Relaxed structures: SnGeO4

Films of SnGeO4 with (010) faces were cut to different thicknesses. Each has the bulk's composition, and bare surfaces. Indices refer to the conventional cell of the ordered crystal (P21/c). On the tetragonal axes of the simpler crystal in which Ge and Sn aren't told apart, (010) is of the type {100}. The in-plane lattice was held at the bulk's, and all atoms relaxed.

SnGeO4 (P21/c), relaxed in PBEsol (GPAW):
{"group": "P2_1/c", "cell": {"a": 5.475, "b": 4.633, "c": 5.482, "beta": 112.13}, "sites": [["Ge", "2d", 0.5, 0, 0.5], ["O", "4e", 0.1643, 0.6705, 0.8685], ["O", "4e", 0.3618, 0.2065, 0.1698], ["Sn", "2a", 0, 0, 0]]}

The (010) surface of SnGeO4 (P21/c), 4.6 Å film, relaxed in PBEsol (GPAW):
12
Lattice="5.4819 -0.0038 0 -2.0589 5.0727 0 0 0 17.2367" pbc="T T F"
O 1.566 0.959 6.489
O 3.181 3.24 6.459
Sn -1.92 4.965 7.409
Ge 1.911 2.435 7.511
O 1.663 4.281 8.115
O 0.098 1.863 8.249
O 2.839 1.862 8.988
O -1.078 4.283 9.122
Ge -0.83 2.437 9.726
Sn 0.821 4.963 9.828
O 4.307 0.957 10.747
O 0.44 3.242 10.778

The (010) surface of SnGeO4 (P21/c), 7.0 Å film, relaxed in PBEsol (GPAW):
18
Lattice="5.4819 -0.0038 0 -2.0589 5.0727 0 0 0 19.5558" pbc="T T F"
O 3.08 3.339 6.446
O 1.474 1.044 6.482
Sn -2.017 5.061 7.411
Ge 1.818 2.516 7.503
O 1.615 4.326 8.146
O 0.055 1.917 8.323
O 2.861 1.871 8.894
O -1.054 4.283 9.028
Sn 2.741 -0.002 9.778
Ge -1.029 2.536 9.778
O 4.477 0.786 10.527
O 0.563 3.198 10.662
O 3.368 3.152 11.233
O 1.809 0.743 11.409
Sn 5.44 0.008 12.145
Ge 1.605 2.553 12.053
O 0.343 1.73 13.11
O 1.95 4.025 13.074

The (010) surface of SnGeO4 (P21/c), 9.3 Å film, relaxed in PBEsol (GPAW):
24
Lattice="5.4819 -0.0038 0 -2.0589 5.0727 0 0 0 21.8749" pbc="T T F"
O 3.126 3.299 6.443
O 1.512 1.006 6.475
Sn -1.976 5.023 7.405
Ge 1.871 2.47 7.505
O 1.666 4.276 8.158
O 0.112 1.873 8.329
O 2.924 1.813 8.876
O -1.016 4.247 9.027
Ge -0.974 2.5 9.765
Sn 0.726 5.016 9.791
O 4.47 0.789 10.557
O 0.558 3.178 10.712
O 3.299 3.176 11.163
O 1.729 0.791 11.318
Ge 1.767 2.498 12.109
Sn -2.015 5.018 12.084
O 1.725 4.245 12.847
O 0.183 1.815 12.999
O 2.853 1.871 13.546
O -1.075 4.278 13.717
Ge -0.87 2.472 14.37
Sn 0.765 5.021 14.47
O 4.253 1.004 15.4
O 0.385 3.301 15.432
